Relaxed structures: Al3As2Sb

Films of Al3As2Sb with (100) faces were cut to different thicknesses. Each has the bulk's composition, and bare surfaces. Indices refer to the conventional cell of the ordered crystal (I-4m2). On the cubic axes of the simpler crystal in which As and Sb aren't told apart, (100) is of the type {110}. The in-plane lattice was held at the bulk's, and all atoms relaxed.

The (100) surface of Al3As2Sb (I-4m2), 4.2 Å film, relaxed in PBE (VASP):
12
Lattice="17.6653 0 0 0 4.1754 0 0 0 15.085" pbc="T T F"
Sb 17.353 2.088 5.92
As 5.715 2.088 6.289
As 11.535 2.088 6.57
Al 4.716 0 7.19
Al 16.33 0 7.171
Al 10.595 0 7.528
Al 1.763 2.088 7.557
Al 7.498 2.088 7.914
Al 13.549 2.088 7.895
As 2.702 0 8.515
As 14.548 0 8.796
Sb 8.52 0 9.165

The (100) surface of Al3As2Sb (I-4m2), 6.3 Å film, relaxed in PBE (VASP):
18
Lattice="17.6653 0 0 0 4.1754 0 0 0 17.1699" pbc="T T F"
Sb 0.044 2.088 6.127
As 5.776 2.088 6.327
As 11.916 2.088 6.334
Al 10.704 0 6.911
Al 16.338 0 6.945
Al 4.592 0 6.96
As 2.72 0 8.585
Sb 8.595 0 8.585
As 14.484 0 8.585
Al 1.265 2.088 8.585
Al 6.894 2.088 8.585
Al 13.039 2.088 8.585
Al 4.592 0 10.21
Al 16.338 0 10.225
Al 10.704 0 10.259
As 5.776 2.088 10.843
As 11.916 2.088 10.836
Sb 0.044 2.088 11.043

The (100) surface of Al3As2Sb (I-4m2), 8.3 Å film, relaxed in PBE (VASP):
24
Lattice="17.6653 0 0 0 4.1754 0 0 0 19.2549" pbc="T T F"
As 5.691 2.088 6.234
Sb 17.657 2.088 6.186
As 12.048 2.088 6.32
Al 10.856 0 6.929
Al 4.609 0 7.037
Al 16.399 0 7.189
Al 7.035 2.088 8.318
Sb 8.693 0 8.467
Al 1.373 2.088 8.507
Al 13.135 2.088 8.551
As 2.79 0 8.679
As 14.538 0 8.787
As 5.706 2.088 10.468
As 11.622 2.088 10.575
Al 4.303 0 10.704
Al 10.206 0 10.747
Sb 17.525 2.088 10.788
Al 15.867 0 10.937
Al 7.566 2.088 12.066
Al 13.442 2.088 12.218
Al 2.023 2.088 12.326
As 3.216 0 12.935
As 14.524 0 13.021
Sb 8.824 0 13.069
